Relaxed structures: WAlO4

Biaxial strain was applied to WAlO4 in the (010) plane. Positive strain is tensile. The atoms and the rest of the lattice relaxed, so that the only stress is the imposed one.

WAlO4 (C2/m), -1% biaxial strain in the (010) plane, relaxed in HSE06:
{"group": "C2/m", "cell": {"a": 9.005, "b": 5.743, "c": 4.507, "beta": 92.38}, "sites": [["Al", "4i", 0.2387, 0.5, 0.5114], ["O", "4i", 0.097, 0.5, 0.8015], ["O", "4i", 0.1149, 0, 0.778], ["O", "8j", 0.1505, 0.246, 0.3026], ["W", "4g", 0, 0.2271, 0]]}

WAlO4 (C2/m), -1% biaxial strain in the (010) plane, relaxed in PBEsol:
{"group": "C2/m", "cell": {"a": 9.029, "b": 5.755, "c": 4.518, "beta": 92.25}, "sites": [["Al", "4i", 0.239, 0.5, 0.5115], ["O", "4i", 0.0973, 0.5, 0.8011], ["O", "4i", 0.1152, 0, 0.7772], ["O", "8j", 0.1506, 0.2463, 0.3029], ["W", "4g", 0, 0.2277, 0]]}

WAlO4 (C2/m), -1% biaxial strain in the (010) plane, relaxed in r2SCAN:
{"group": "C2/m", "cell": {"a": 9.022, "b": 5.755, "c": 4.515, "beta": 92.32}, "sites": [["Al", "4i", 0.239, 0.5, 0.5112], ["O", "4i", 0.0976, 0.5, 0.8004], ["O", "4i", 0.1155, 0, 0.7768], ["O", "8j", 0.1507, 0.2461, 0.3031], ["W", "4g", 0, 0.2274, 0]]}

WAlO4 (C2/m), -0.5% biaxial strain in the (010) plane, relaxed in HSE06:
{"group": "C2/m", "cell": {"a": 9.051, "b": 5.726, "c": 4.53, "beta": 92.38}, "sites": [["Al", "4i", 0.239, 0.5, 0.5113], ["O", "4i", 0.097, 0.5, 0.8013], ["O", "4i", 0.1145, 0, 0.7783], ["O", "8j", 0.1504, 0.2459, 0.3021], ["W", "4g", 0, 0.2273, 0]]}

WAlO4 (C2/m), -0.5% biaxial strain in the (010) plane, relaxed in PBEsol:
{"group": "C2/m", "cell": {"a": 9.075, "b": 5.736, "c": 4.541, "beta": 92.25}, "sites": [["Al", "4i", 0.2393, 0.5, 0.5113], ["O", "4i", 0.0974, 0.5, 0.8008], ["O", "4i", 0.1149, 0, 0.7774], ["O", "8j", 0.1504, 0.2463, 0.3023], ["W", "4g", 0, 0.228, 0]]}

WAlO4 (C2/m), -0.5% biaxial strain in the (010) plane, relaxed in r2SCAN:
{"group": "C2/m", "cell": {"a": 9.067, "b": 5.737, "c": 4.538, "beta": 92.32}, "sites": [["Al", "4i", 0.2392, 0.5, 0.5111], ["O", "4i", 0.0976, 0.5, 0.8002], ["O", "4i", 0.1152, 0, 0.7771], ["O", "8j", 0.1505, 0.2461, 0.3025], ["W", "4g", 0, 0.2276, 0]]}

WAlO4 (C2/m), +0.5% biaxial strain in the (010) plane, relaxed in HSE06:
{"group": "C2/m", "cell": {"a": 9.142, "b": 5.69, "c": 4.575, "beta": 92.38}, "sites": [["Al", "4i", 0.2394, 0.5, 0.5111], ["O", "4i", 0.097, 0.5, 0.8012], ["O", "4i", 0.1139, 0, 0.7791], ["O", "8j", 0.15, 0.2459, 0.3011], ["W", "4g", 0, 0.2279, 0]]}

WAlO4 (C2/m), +0.5% biaxial strain in the (010) plane, relaxed in PBEsol:
{"group": "C2/m", "cell": {"a": 9.166, "b": 5.7, "c": 4.586, "beta": 92.25}, "sites": [["Al", "4i", 0.2399, 0.5, 0.5109], ["O", "4i", 0.0976, 0.5, 0.8004], ["O", "4i", 0.1143, 0, 0.7781], ["O", "8j", 0.15, 0.2463, 0.3012], ["W", "4g", 0, 0.2287, 0]]}

WAlO4 (C2/m), +0.5% biaxial strain in the (010) plane, relaxed in r2SCAN:
{"group": "C2/m", "cell": {"a": 9.158, "b": 5.703, "c": 4.583, "beta": 92.32}, "sites": [["Al", "4i", 0.2397, 0.5, 0.5108], ["O", "4i", 0.0977, 0.5, 0.8], ["O", "4i", 0.1146, 0, 0.7778], ["O", "8j", 0.1502, 0.2461, 0.3015], ["W", "4g", 0, 0.2282, 0]]}

WAlO4 (C2/m), +1% biaxial strain in the (010) plane, relaxed in HSE06:
{"group": "C2/m", "cell": {"a": 9.187, "b": 5.675, "c": 4.598, "beta": 92.38}, "sites": [["Al", "4i", 0.2397, 0, 0.511], ["O", "4i", 0.097, 0, 0.8012], ["O", "4i", 0.1135, 0.5, 0.7796], ["O", "8j", 0.1499, 0.2541, 0.3007], ["W", "4g", 0, 0.2719, 0]]}

WAlO4 (C2/m), +1% biaxial strain in the (010) plane, relaxed in PBEsol:
{"group": "C2/m", "cell": {"a": 9.211, "b": 5.684, "c": 4.609, "beta": 92.25}, "sites": [["Al", "4i", 0.2401, 0, 0.5107], ["O", "4i", 0.0976, 0, 0.8003], ["O", "4i", 0.114, 0.5, 0.7785], ["O", "8j", 0.1498, 0.2537, 0.3007], ["W", "4g", 0, 0.271, 0]]}

WAlO4 (C2/m), +1% biaxial strain in the (010) plane, relaxed in r2SCAN:
{"group": "C2/m", "cell": {"a": 9.204, "b": 5.687, "c": 4.606, "beta": 92.32}, "sites": [["Al", "4i", 0.2399, 0, 0.5106], ["O", "4i", 0.0978, 0, 0.8], ["O", "4i", 0.1142, 0.5, 0.7782], ["O", "8j", 0.15, 0.2539, 0.3011], ["W", "4g", 0, 0.2715, 0]]}

WAlO4 (C2/m), +1% biaxial strain in the (010) plane, other dimensions held, relaxed in HSE06:
{"group": "C2/m", "cell": {"a": 9.187, "b": 5.707, "c": 4.598, "beta": 92.38}, "sites": [["Al", "4i", 0.2395, 0, 0.511], ["O", "4i", 0.0967, 0, 0.8018], ["O", "4i", 0.1135, 0.5, 0.7799], ["O", "8j", 0.1499, 0.2542, 0.3008], ["W", "4g", 0, 0.2721, 0]]}

WAlO4 (C2/m), +1% biaxial strain in the (010) plane, other dimensions held, relaxed in PBEsol:
{"group": "C2/m", "cell": {"a": 9.211, "b": 5.718, "c": 4.609, "beta": 92.25}, "sites": [["Al", "4i", 0.2399, 0, 0.5108], ["O", "4i", 0.0972, 0, 0.801], ["O", "4i", 0.1139, 0.5, 0.7789], ["O", "8j", 0.1499, 0.2539, 0.3009], ["W", "4g", 0, 0.2714, 0]]}

WAlO4 (C2/m), +1% biaxial strain in the (010) plane, other dimensions held, relaxed in r2SCAN:
{"group": "C2/m", "cell": {"a": 9.204, "b": 5.72, "c": 4.606, "beta": 92.32}, "sites": [["Al", "4i", 0.2397, 0, 0.5107], ["O", "4i", 0.0974, 0, 0.8005], ["O", "4i", 0.1141, 0.5, 0.7784], ["O", "8j", 0.1501, 0.254, 0.3011], ["W", "4g", 0, 0.2718, 0]]}
